Crystal record: LaCoPS (P4/nmm)

LaCoPS was built from LaFePS (P4/nmm; itself made from LaFeAsO by substitution) by replacing Fe by Co.

PBEsol: plane-wave DFT (VASP), gave the structure
MACE-MPA-0: machine-learned potential, relaxed for itself

Computing times, on virtual CPUs of a shared server
Method | k-points | One run
PBEsol (VASP) | 10×10×4 | 5.8 min on 8 CPUs
MACE-MPA-0 | n/a | under 1 s on 1 CPU
One run is the wall time to compute the 8-atom cell from scratch, at fixed geometry with those k-points, plus any analysis of its bands, orbitals and charges, which differs between methods.

A machine-learned potential finds that this structure, once disturbed, distorts and gains at least 65 meV per atom. The density of states is a broadened average over interpolated bands, and can be 20% or more from the value at the Fermi level itself. The formation energy's elemental references include orthorhombic P and the S8 molecule. The spins were started parallel, and another order may lie lower.

The crystal is tetragonal (P4/nmm). Its primitive cell in POSCAR format:
LaCoPS
1.0
3.8176 0 0
0 3.8176 0
0 0 9.6334
P S Co La
2 2 2 2
Direct
0.5 0 0.6202
0 0.5 0.3798
0 0 0
0.5 0.5 0
0 0 0.5
0.5 0.5 0.5
0.5 0 0.2318
0 0.5 0.7682

Property | PBEsol | MACE-MPA-0
Formation energy (eV/atom) | −1.194 | −1.129
Spin moment per atom (μB) | 0.09 | n/a
Volume per atom (Å³) | 17.55 | 18.26
Density of states at E_F (states/eV per atom) | 0.66 | n/a

It has no band gap in PBEsol.

At 0 K, MACE-MPA-0 finds almost no stiffness against one strain.